Relaxed structures: Na2CdGe2S6

In Na2CdGe2S6, one Cd atom in 4 was replaced by Mg, In or Au. All runs used one cell of 44 atoms, in which the atoms and the lattice relaxed.

Na2CdGe2S6 (Cc), relaxed in r2SCAN:
{"group": "Cc", "cell": {"a": 7.339, "b": 12.692, "c": 11.656, "beta": 98.78}, "sites": [["Cd", "4a", 0.3323, 0.2499, 0.2085], ["Ge", "4a", 0.145, 0.4764, 0.7343], ["Ge", "4a", 0.4596, 0.1385, 0.486], ["Na", "4a", 0.0018, 0.0092, 0.9985], ["Na", "4a", 0.3929, 0.2, 0.8618], ["S", "4a", 0.1111, 0.4988, 0.423], ["S", "4a", 0.1307, 0.2196, 0.013], ["S", "4a", 0.1517, 0.3135, 0.682], ["S", "4a", 0.1976, 0.1582, 0.3713], ["S", "4a", 0.389, 0.0672, 0.6511], ["S", "4a", 0.4053, 0.4448, 0.2234]]}

Na2CdGe2S6 (Cc), relaxed in PBEsol:
{"group": "Cc", "cell": {"a": 7.306, "b": 12.638, "c": 11.544, "beta": 99.14}, "sites": [["Cd", "4a", 0.334, 0.251, 0.2078], ["Ge", "4a", 0.1431, 0.4764, 0.7342], ["Ge", "4a", 0.4585, 0.1387, 0.4854], ["Na", "4a", 0.0026, 0.0091, 0.0003], ["Na", "4a", 0.3964, 0.2013, 0.8641], ["S", "4a", 0.1123, 0.4979, 0.4252], ["S", "4a", 0.1311, 0.2187, 0.0127], ["S", "4a", 0.1514, 0.3125, 0.6798], ["S", "4a", 0.1962, 0.1559, 0.3659], ["S", "4a", 0.3845, 0.0683, 0.6518], ["S", "4a", 0.407, 0.4448, 0.2256]]}

Mg substituting for Cd in Na2CdGe2S6 (Cc), 1 in 4, relaxed in r2SCAN:
44
Lattice="7.3364 0.0159 -0.0033 -0.0273 -12.6523 -0.0134 -1.8662 6.3101 -11.4964" pbc="T T T"
Na 5.4 -6.249 -11.465
Ge -1.617 -1.766 -11.339
Ge 2.056 4.557 -11.317
S 0.808 -6.313 -10.628
S 4.485 0.021 -10.632
S 0.092 -2.001 -10.002
S 3.738 4.288 -9.951
Na 2.306 -3.793 -9.935
Na -1.324 2.516 -9.892
Ge 3.91 -0.282 -8.455
Ge 0.258 -6.642 -8.45
S 5.651 -5.652 -8.309
S 2.013 0.773 -8.313
Cd -1.204 -3.187 -8.149
Mg 2.511 3.155 -8.129
S 3.744 -2.35 -7.858
S 0.207 3.932 -7.858
S 1.98 -5.471 -7.5
S 5.661 0.837 -7.496
S 3.583 -9.117 -5.981
S -0.054 -2.773 -5.911
Na 0.891 -0.113 -5.755
Na 4.53 -6.46 -5.719
Ge 1.159 -4.569 -5.601
Ge 4.834 1.755 -5.608
S -0.064 -6.343 -4.878
S 3.619 -0.015 -4.86
S 2.875 -4.315 -4.278
S 6.554 2.026 -4.293
Na 1.421 -8.854 -4.199
Na 5.095 -2.519 -4.169
Ge 6.682 -6.014 -2.71
Ge 3.031 0.306 -2.687
S 4.752 -7.016 -2.594
S 1.093 -0.679 -2.566
Cd 5.267 -9.489 -2.411
Cd 1.589 -3.153 -2.411
S 2.869 -10.274 -2.113
S 6.537 -3.947 -2.105
S 1.071 -7.183 -1.745
S 4.755 -0.852 -1.718
S 6.389 -9.869 -0.157
S 2.709 -3.546 -0.158
Na 3.625 -6.208 -0.007

Mg substituting for Cd in Na2CdGe2S6 (Cc), 1 in 4, relaxed in PBEsol:
44
Lattice="7.3031 0.017 -0.0202 -0.0292 -12.6001 -0.0061 -1.8301 6.2902 -11.3795" pbc="T T T"
Na 5.403 -6.215 -11.378
Ge -1.579 -1.759 -11.213
Ge 2.089 4.551 -11.211
S 4.481 0.035 -10.557
S 0.827 -6.265 -10.544
Na 2.302 -3.759 -9.855
S 0.113 -1.964 -9.844
Na -1.314 2.525 -9.829
S 3.766 4.324 -9.824
Ge 0.288 -6.611 -8.362
Ge 3.919 -0.28 -8.375
S 5.637 -5.619 -8.257
S 2.005 0.764 -8.257
Cd -1.189 -3.182 -8.052
Mg 2.518 3.138 -8.064
S 3.747 -2.351 -7.756
S 0.214 3.906 -7.765
S 2.023 -5.44 -7.43
S 5.676 0.859 -7.446
S 3.568 -9.062 -5.909
S -0.039 -2.747 -5.845
Na 4.518 -6.431 -5.688
Na 0.893 -0.106 -5.715
Ge 4.826 1.756 -5.555
Ge 1.174 -4.547 -5.536
S -0.061 -6.324 -4.846
S 3.605 -0.024 -4.847
Na 1.393 -8.833 -4.178
S 2.873 -4.327 -4.177
Na 5.063 -2.526 -4.161
S 6.531 1.989 -4.205
Ge 6.672 -5.985 -2.688
Ge 3.034 0.309 -2.669
S 4.727 -6.981 -2.592
S 1.085 -0.677 -2.565
Cd 5.226 -9.43 -2.385
Cd 1.578 -3.125 -2.376
S 2.852 -10.216 -2.07
S 6.514 -3.914 -2.065
S 1.103 -7.167 -1.732
S 4.772 -0.854 -1.728
S 6.351 -9.841 -0.164
S 2.709 -3.539 -0.156
Na 3.601 -6.189 -0.024

In substituting for Cd in Na2CdGe2S6 (Cc), 1 in 4, relaxed in r2SCAN:
44
Lattice="7.3267 0.0202 -0.05 -0.0342 -12.7407 -0.0029 -1.7889 6.3624 -11.5193" pbc="T T T"
Ge 2.134 4.565 -11.381
Ge -1.556 -1.762 -11.349
S 0.901 -6.4 -10.657
S 4.483 -0.005 -10.696
Na 2.343 -3.813 -9.998
S 0.129 -2.001 -9.982
Na -1.284 2.435 -10.026
S 3.784 4.226 -9.936
Ge 0.299 -6.652 -8.457
Ge 3.964 -0.315 -8.48
S 5.649 -5.684 -8.416
S 1.977 0.722 -8.303
Cd -1.183 -3.226 -8.16
In 2.487 3.119 -8.12
S 3.754 -2.398 -7.883
S 0.172 3.943 -7.872
S 5.728 0.917 -7.576
S 2.051 -5.454 -7.519
S 3.64 -9.151 -5.977
S -0.031 -2.791 -5.925
Na 4.557 -6.389 -5.781
Na 0.909 -0.136 -5.652
Ge 4.915 1.753 -5.659
Ge 1.214 -4.569 -5.62
S -0.003 -6.348 -4.897
S 3.684 0.022 -4.897
S 2.911 -4.29 -4.276
S 6.602 2.102 -4.329
Na 5.135 -2.506 -4.184
Na 1.464 -8.858 -4.139
Ge 6.692 -6.033 -2.763
S 4.752 -7.061 -2.714
Ge 3.076 0.325 -2.687
S 1.114 -0.682 -2.609
Cd 5.26 -9.523 -2.444
Cd 1.584 -3.154 -2.428
S 2.878 -10.319 -2.106
S 6.537 -3.96 -2.122
S 1.085 -7.248 -1.725
S 4.839 -0.894 -1.692
S 6.361 -9.914 -0.189
Na 3.591 -6.309 -0.199
S 2.723 -3.598 -0.178
Na 0.002 -12.559 -0.094

In substituting for Cd in Na2CdGe2S6 (Cc), 1 in 4, relaxed in PBEsol:
44
Lattice="7.2907 0.0164 -0.0701 -0.0276 -12.6967 -0.0074 -1.7507 6.3372 -11.3676" pbc="T T T"
Ge -1.502 -1.764 -11.194
Ge 2.165 4.548 -11.242
S 0.932 -6.37 -10.554
S 4.492 -0.008 -10.592
Na -1.287 2.439 -9.958
Na 2.338 -3.788 -9.913
S 0.163 -1.977 -9.793
S 3.804 4.247 -9.774
S 5.64 -5.674 -8.36
Ge 3.984 -0.332 -8.369
Ge 0.34 -6.638 -8.346
S 1.978 0.699 -8.243
Cd -1.167 -3.24 -8.048
In 2.486 3.084 -8.025
S 3.757 -2.423 -7.762
S 0.179 3.905 -7.754
S 5.75 0.933 -7.506
S 2.102 -5.422 -7.445
S 3.643 -9.112 -5.903
S -0.007 -2.771 -5.851
Na 4.549 -6.368 -5.75
Na 0.906 -0.131 -5.611
Ge 4.912 1.747 -5.588
Ge 1.237 -4.552 -5.548
S 0.003 -6.332 -4.863
S 3.665 0.011 -4.87
S 2.915 -4.311 -4.166
Na 5.1 -2.519 -4.189
S 6.579 2.059 -4.219
Na 1.443 -8.843 -4.126
S 4.726 -7.038 -2.715
Ge 6.681 -6.012 -2.739
Ge 3.081 0.325 -2.653
S 1.111 -0.687 -2.6
Cd 5.226 -9.471 -2.417
Cd 1.573 -3.133 -2.392
S 2.866 -10.269 -2.065
S 6.511 -3.93 -2.086
S 1.123 -7.239 -1.719
S 4.855 -0.904 -1.708
S 6.335 -9.894 -0.198
Na 3.581 -6.285 -0.211
S 2.723 -3.598 -0.178
Na 0.013 -12.506 -0.115

Au substituting for Cd in Na2CdGe2S6 (Cc), 1 in 4, spin-polarized, relaxed in r2SCAN:
44
Lattice="7.3194 0.0178 0.023 -0.0304 -12.6504 0.0665 -1.9011 6.381 -11.5589" pbc="T T T"
Ge 1.986 4.685 -11.366
Ge -1.714 -1.648 -11.327
S 0.716 -6.218 -10.591
S 4.338 0.121 -10.589
S -0.005 -1.873 -9.98
S 3.707 4.544 -10.004
Na 2.198 -3.717 -9.902
Na -1.416 2.607 -9.831
Au 2.663 3.086 -8.454
Ge 0.219 -6.615 -8.405
Ge 3.877 -0.238 -8.39
S 5.604 -5.598 -8.22
Cd -1.254 -3.131 -8.123
S 1.983 0.841 -8.08
S 3.657 -2.317 -7.851
S 0.212 3.955 -7.922
S 1.953 -5.44 -7.472
S 5.707 0.76 -7.469
S 3.647 -9.154 -6.058
S -0.085 -2.746 -5.887
Na 4.494 -6.458 -5.695
Ge 1.134 -4.541 -5.58
Na 0.885 -0.132 -5.556
Ge 4.873 1.742 -5.622
S -0.078 -6.319 -4.84
S 3.66 -0.026 -4.844
Na 1.423 -8.84 -4.334
S 2.849 -4.29 -4.252
S 6.567 2.051 -4.275
Na 5.077 -2.522 -4.096
Ge 3.035 0.333 -2.699
S 4.714 -6.997 -2.563
Ge 6.648 -5.993 -2.649
S 1.102 -0.669 -2.564
Cd 1.584 -3.149 -2.361
Cd 5.244 -9.464 -2.337
S 2.831 -10.231 -2.105
S 6.508 -3.93 -2.025
S 1.026 -7.178 -1.683
S 4.745 -0.808 -1.696
S 6.317 -9.827 -0.057
S 2.701 -3.515 -0.106
Na 3.556 -6.209 -0.042
Na 7.254 -12.474 0.081

Au substituting for Cd in Na2CdGe2S6 (Cc), 1 in 4, spin-polarized, relaxed in PBEsol:
44
Lattice="7.283 0.0189 0.0151 -0.0323 -12.596 0.0684 -1.8785 6.3557 -11.4288" pbc="T T T"
Ge -1.688 -1.643 -11.195
Ge 1.992 4.663 -11.232
S 0.712 -6.17 -10.505
S 4.325 0.135 -10.5
Na 2.176 -3.679 -9.816
S 0.003 -1.841 -9.812
S 3.68 4.565 -9.819
Na -1.442 2.617 -9.738
Ge 0.239 -6.577 -8.316
Ge 3.877 -0.236 -8.296
Au 2.602 3.087 -8.325
S 5.569 -5.574 -8.15
Cd -1.258 -3.131 -8.026
S 1.962 0.831 -8.022
S 0.225 3.927 -7.829
S 3.642 -2.321 -7.74
S 1.988 -5.407 -7.405
S 5.728 0.761 -7.407
S 3.661 -9.096 -6.012
S -0.082 -2.724 -5.825
Na 4.472 -6.419 -5.629
Ge 4.88 1.741 -5.562
Ge 1.14 -4.519 -5.517
Na 0.892 -0.138 -5.516
S -0.077 -6.306 -4.813
S 3.653 -0.032 -4.821
Na 1.421 -8.817 -4.326
S 2.838 -4.302 -4.154
S 6.557 2.02 -4.18
Na 5.038 -2.53 -4.078
Ge 3.04 0.332 -2.67
S 4.684 -6.965 -2.552
Ge 6.633 -5.97 -2.622
S 1.094 -0.668 -2.557
Cd 5.207 -9.407 -2.312
Cd 1.566 -3.122 -2.325
S 2.817 -10.173 -2.063
S 6.476 -3.903 -1.983
S 1.058 -7.168 -1.679
S 4.759 -0.823 -1.691
S 6.278 -9.795 -0.06
S 2.671 -3.508 -0.095
Na 3.535 -6.172 -0.034
Na 7.205 -12.421 0.058
